Relaxed structures: GeSi2

Films of GeSi2 with (001) faces were cut to different thicknesses. Hydrogen caps every broken bond. The in-plane lattice was held at the bulk's, and all atoms relaxed.

GeSi2 (Pmna), relaxed in HSE06 (VASP):
{"group": "Pmna", "cell": {"a": 3.898, "b": 11.7, "c": 5.5}, "sites": [["Ge", "4h", 0, 0.0883, 0.619], ["Si", "4h", 0, 0.257, 0.3715], ["Si", "4h", 0, 0.4187, 0.627]]}

GeSi2 (Pmna), relaxed in PBEsol (GPAW):
{"group": "Pmna", "cell": {"a": 3.905, "b": 11.723, "c": 5.502}, "sites": [["Ge", "4h", 0, 0.0883, 0.6188], ["Si", "4h", 0, 0.2572, 0.3713], ["Si", "4h", 0, 0.4187, 0.6272]]}

The (001) surface of GeSi2 (Pmna), 5.5 Å film, hydrogen-capped, relaxed in HSE06 (VASP):
24
Lattice="3.8985 0 0 0 11.6994 0 0 0 18.9135" pbc="T T F"
H 1.177 10.663 6.441
H 2.721 10.663 6.441
H 1.145 3.001 6.492
H 2.754 3.001 6.492
H 1.145 6.813 6.545
H 2.754 6.813 6.545
Si 0 2.985 7.409
Ge 0 10.676 7.391
Si 0 6.812 7.464
Ge 0 1.004 8.732
Si 0 4.878 8.786
Si 0 8.743 8.789
Si 1.949 4.878 10.127
Si 1.949 8.743 10.125
Ge 1.949 1.004 10.181
Si 1.949 6.812 11.45
Si 1.949 2.985 11.504
Ge 1.949 10.676 11.522
H 0.804 3.001 12.422
H 3.094 3.001 12.422
H 0.805 6.813 12.368
H 3.094 6.813 12.368
H 0.772 10.663 12.472
H 3.127 10.663 12.472

The (001) surface of GeSi2 (Pmna), 5.5 Å film, hydrogen-capped, relaxed in PBEsol (GPAW):
24
Lattice="3.9051 0 0 0 11.7231 0 0 0 18.9135" pbc="T T F"
H 1.213 10.682 6.436
H 2.693 10.682 6.436
H 1.167 3.011 6.486
H 2.738 3.011 6.486
H 1.166 6.824 6.54
H 2.739 6.824 6.54
Si 0 2.993 7.411
Ge 0 10.698 7.394
Si 0 6.825 7.466
Ge 0 1.006 8.733
Si 0 4.888 8.788
Si 0 8.759 8.79
Si 1.953 4.888 10.125
Si 1.953 8.759 10.123
Ge 1.953 1.006 10.181
Si 1.953 6.825 11.447
Si 1.953 2.993 11.503
Ge 1.953 10.698 11.519
H 0.786 3.011 12.427
H 3.119 3.011 12.427
H 0.786 6.824 12.374
H 3.119 6.824 12.374
H 0.74 10.682 12.478
H 3.165 10.682 12.478

The (001) surface of GeSi2 (Pmna), 5.5 Å film, hydrogen-capped, relaxed in r2SCAN (VASP):
24
Lattice="3.9008 0 0 0 11.7091 0 0 0 18.9135" pbc="T T F"
H 1.144 3.003 6.495
H 2.757 3.003 6.495
H 1.143 6.816 6.545
H 2.757 6.816 6.545
H 1.179 10.673 6.453
H 2.722 10.673 6.453
Si 0 2.987 7.412
Ge 0 10.687 7.403
Si 0 6.817 7.463
Ge 0 1.008 8.734
Si 0 4.883 8.786
Si 0 8.749 8.789
Si 1.95 4.883 10.127
Si 1.95 8.749 10.124
Ge 1.95 1.008 10.18
Si 1.95 2.987 11.502
Si 1.95 6.817 11.45
Ge 1.95 10.687 11.511
H 0.806 3.003 12.419
H 3.094 3.003 12.419
H 0.807 6.816 12.369
H 3.094 6.816 12.369
H 0.771 10.673 12.46
H 3.13 10.673 12.46

The (001) surface of GeSi2 (Pmna), 8.3 Å film, hydrogen-capped, relaxed in HSE06 (VASP):
30
Lattice="3.8985 0 0 0 11.6994 0 0 0 21.6648" pbc="T T F"
H 1.177 10.637 6.431
H 2.721 10.637 6.431
H 1.145 3.053 6.487
H 2.754 3.053 6.487
H 1.144 6.79 6.555
H 2.754 6.79 6.555
Si 0 3.011 7.404
Ge 0 10.663 7.381
Si 0 6.801 7.475
Ge 0 1.011 8.697
Si 0 4.881 8.818
Si 0 8.735 8.792
Ge 1.949 1.013 10.147
Si 1.949 8.732 10.13
Si 1.949 4.88 10.162
Si 1.949 2.967 11.535
Si 1.949 6.819 11.503
Ge 1.949 10.687 11.518
Si 0 6.819 12.847
Si 0 2.964 12.872
Ge 0 10.688 12.967
Si 0 4.898 14.19
Ge 0 1.036 14.284
Si 0 8.688 14.26
H 1.144 4.91 15.11
H 2.754 4.91 15.11
H 1.177 1.062 15.234
H 2.721 1.062 15.234
H 1.145 8.647 15.177
H 2.754 8.647 15.177

The (001) surface of GeSi2 (Pmna), 8.3 Å film, hydrogen-capped, relaxed in PBEsol (GPAW):
30
Lattice="3.9051 0 0 0 11.7231 0 0 0 21.6648" pbc="T T F"
H 1.213 10.656 6.426
H 2.692 10.656 6.426
H 1.167 3.06 6.485
H 2.738 3.06 6.485
H 1.166 6.8 6.556
H 2.739 6.8 6.556
Si 0 3.017 7.409
Ge 0 10.685 7.385
Si 0 6.814 7.483
Ge 0 1.011 8.702
Si 0 4.889 8.824
Si 0 8.753 8.797
Ge 1.953 1.014 10.149
Si 1.953 8.749 10.13
Si 1.953 4.889 10.164
Si 1.953 2.974 11.535
Si 1.953 6.834 11.501
Ge 1.953 10.71 11.516
Si 0 6.834 12.841
Si 0 2.97 12.868
Ge 0 10.713 12.963
Si 0 4.91 14.182
Ge 0 1.038 14.28
Si 0 8.706 14.255
H 1.166 4.923 15.109
H 2.739 4.923 15.109
H 1.213 1.067 15.238
H 2.692 1.067 15.238
H 1.167 8.663 15.18
H 2.738 8.663 15.18

The (001) surface of GeSi2 (Pmna), 8.3 Å film, hydrogen-capped, relaxed in r2SCAN (VASP):
30
Lattice="3.9008 0 0 0 11.7091 0 0 0 21.6648" pbc="T T F"
H 1.18 10.652 6.442
H 2.721 10.652 6.442
H 1.144 3.046 6.496
H 2.757 3.046 6.496
H 1.143 6.794 6.559
H 2.757 6.794 6.559
Si 0 3.008 7.412
Ge 0 10.676 7.392
Si 0 6.807 7.478
Ge 0 1.011 8.707
Si 0 4.883 8.819
Si 0 8.744 8.793
Si 1.95 8.741 10.129
Ge 1.95 1.013 10.151
Si 1.95 4.883 10.162
Si 1.95 2.968 11.536
Si 1.95 6.826 11.503
Ge 1.95 10.696 11.514
Si 0 6.826 12.846
Si 0 2.965 12.872
Ge 0 10.699 12.958
Si 0 4.903 14.187
Ge 0 1.033 14.272
Si 0 8.701 14.253
H 1.143 4.915 15.106
H 2.757 4.915 15.106
H 1.18 1.057 15.223
H 2.721 1.057 15.223
H 1.144 8.663 15.169
H 2.757 8.663 15.169

The (001) surface of GeSi2 (Pmna), 11.0 Å film, hydrogen-capped, relaxed in HSE06 (VASP):
36
Lattice="3.8985 0 0 0 11.6994 0 0 0 24.416" pbc="T T F"
H 1.177 10.631 6.437
H 2.721 10.631 6.437
H 1.145 3.071 6.493
H 2.753 3.071 6.493
H 1.145 6.776 6.553
H 2.753 6.776 6.553
Si 0 3.02 7.409
Ge 0 10.659 7.388
Si 0 6.793 7.471
Ge 0 1.016 8.693
Si 0 4.885 8.83
Si 0 8.723 8.791
Ge 1.949 1.022 10.141
Si 1.949 8.716 10.128
Si 1.949 4.887 10.174
Si 1.949 2.971 11.54
Si 1.949 6.819 11.532
Ge 1.949 10.684 11.488
Si 0 2.971 12.876
Si 0 6.819 12.884
Ge 0 10.684 12.928
Si 0 4.887 14.242
Ge 0 1.022 14.275
Si 0 8.716 14.288
Si 1.949 4.885 15.586
Si 1.949 8.723 15.625
Ge 1.949 1.016 15.723
Si 1.949 6.793 16.945
Si 1.949 3.02 17.007
Ge 1.949 10.659 17.028
H 0.804 3.071 17.923
H 3.094 3.071 17.923
H 0.804 6.776 17.863
H 3.094 6.776 17.863
H 0.772 10.631 17.979
H 3.126 10.631 17.979

The (001) surface of GeSi2 (Pmna), 11.0 Å film, hydrogen-capped, relaxed in PBEsol (GPAW):
36
Lattice="3.9051 0 0 0 11.7231 0 0 0 24.416" pbc="T T F"
H 1.213 10.649 6.433
H 2.692 10.649 6.433
H 1.167 3.082 6.488
H 2.738 3.082 6.488
H 1.167 6.785 6.551
H 2.738 6.785 6.551
Si 0 3.029 7.412
Ge 0 10.682 7.392
Si 0 6.806 7.477
Ge 0 1.017 8.696
Si 0 4.895 8.836
Si 0 8.74 8.795
Ge 1.953 1.023 10.143
Si 1.953 8.732 10.129
Si 1.953 4.898 10.178
Si 1.953 2.978 11.542
Si 1.953 6.834 11.534
Ge 1.953 10.707 11.488
Si 0 2.978 12.874
Si 0 6.834 12.882
Ge 0 10.707 12.928
Si 0 4.898 14.238
Ge 0 1.023 14.273
Si 0 8.732 14.287
Si 1.953 4.895 15.58
Si 1.953 8.74 15.621
Ge 1.953 1.017 15.72
Si 1.953 6.806 16.939
Si 1.953 3.029 17.004
Ge 1.953 10.682 17.024
H 0.786 3.082 17.928
H 3.12 3.082 17.928
H 0.786 6.785 17.865
H 3.119 6.785 17.865
H 0.739 10.649 17.983
H 3.166 10.649 17.983

The (001) surface of GeSi2 (Pmna), 11.0 Å film, hydrogen-capped, relaxed in r2SCAN (VASP):
36
Lattice="3.9008 0 0 0 11.7091 0 0 0 24.416" pbc="T T F"
H 1.179 10.643 6.45
H 2.721 10.643 6.45
H 1.144 3.067 6.498
H 2.757 3.067 6.498
H 1.144 6.782 6.557
H 2.757 6.782 6.557
Si 0 3.019 7.415
Ge 0 10.671 7.4
Si 0 6.801 7.476
Ge 0 1.016 8.699
Si 0 4.888 8.831
Si 0 8.732 8.796
Ge 1.95 1.021 10.144
Si 1.95 8.726 10.131
Si 1.95 4.89 10.175
Si 1.95 2.972 11.541
Si 1.95 6.825 11.532
Ge 1.95 10.695 11.49
Si 0 2.972 12.875
Si 0 6.825 12.884
Ge 0 10.695 12.926
Si 0 4.89 14.241
Ge 0 1.021 14.272
Si 0 8.726 14.285
Si 1.95 4.888 15.585
Si 1.95 8.732 15.62
Ge 1.95 1.016 15.717
Si 1.95 6.801 16.94
Si 1.95 3.019 17.001
Ge 1.95 10.671 17.016
H 0.806 3.067 17.918
H 3.094 3.067 17.918
H 0.807 6.782 17.859
H 3.094 6.782 17.859
H 0.771 10.643 17.966
H 3.13 10.643 17.966
